Orthorhombic MoIrAl from first principles

The starting structure is that of Al2Cu (I4/mcm), with half of the Al replaced by Ir and Cu replaced by Mo in one ordered arrangement.

r2SCAN: meta-GGA DFT, gave the structure
HSE06: hybrid DFT, relaxed for itself

Computing times, on virtual CPUs of a shared AMD EPYC server
Method | k-points | One run
r2SCAN | 11×11×11 | 2.2 min on 1 CPU
r2SCAN+SOC | 11×11×11 | 3.1 min on 2 CPUs
HSE06 | 9×9×9 | 2 min on 8 CPUs
HISS | 9×9×9 | 1.9 min on 8 CPUs
PBEsol+DMFT (w2dynamics) | 10×10×10 | not given
One run is the wall time to compute the 6-atom cell from scratch, at fixed geometry with those k-points, plus any analysis of its bands, orbitals and charges, which differs between methods. DMFT's k-points and times are for primitive cells, which can have fewer atoms, and one run covers its bands and all the iterations of its loop.

The plasma energy is the unscreened one, from the bands' slopes on the Fermi surface, which was sampled on a fine grid of its own, and not on the k-mesh. It is not the plasmon's energy, which is shifted by transitions between bands. Among metals that have been measured, Drude fits to optical data mostly come within 10% of such values for simple and noble metals. They are up to about 40% lower for transition metals and their compounds, and lower still for strongly correlated ones. The mean over directions is a root mean square. Spin-orbit coupling can matter with Ir: in tests on metals with 5d elements, it lowered the plasma energy by 5% typically and 17% at most. The product ρλ of resistivity and mean free path follows from the Fermi surface alone, which was sampled on a fine grid of its own, and not on the k-mesh. It assumes one mean free path λ for all electrons, and gives neither ρ nor λ by itself. The smaller it is, the less resistivity a thin film's or wire's surfaces add. As a guide to real films it is rough: among metals that have been measured, fits to resistivity against thickness match it for some, and are larger for most, at times tenfold. The mean over directions is a harmonic one. Spin-orbit coupling can matter with Ir: in tests on W and Pt, it raised ρλ by 10 to 25%. HSE06 tends to make a metal's bands too wide and its moments too large, so a GGA is often nearer to measurement.

Formation energy (eV/atom): r2SCAN gives −0.381, HSE06 gives −0.397
Volume per atom (Å³): r2SCAN gives 14.65, HSE06 gives 14.47
Drude plasma energy (mean over directions), in eV: r2SCAN gives 4.57
Resistivity times mean free path, ρλ (mean over directions), in 10⁻¹⁶ Ω m²: r2SCAN gives 10.8

It has no band gap in r2SCAN, and the states at the Fermi level are mainly Mo d and Ir d. It has none in HSE06 or HISS either. Dynamical mean-field theory (PBEsol+DMFT in w2dynamics; U = 3.2 eV and J = 0.53 eV on Mo d) describes the paramagnet at 600 K. Such results depend on U and J. The paramagnet is a Fermi liquid. It has a mass enhancement of 1.1 and no large unscreened d moment.

At 0 K, PBEsol in a DFT program finds it unstable, with imaginary vibration at the zone centre (down to 58i cm⁻¹).

The crystal is orthorhombic, Imma (No. 74), with a = 4.599 Å, b = 5.106 Å, c = 7.487 Å. Its sites are Al 4e (0, 1/4, 0.663); Mo 4a (0, 0, 0); Ir 4e (0, 1/4, 0.333).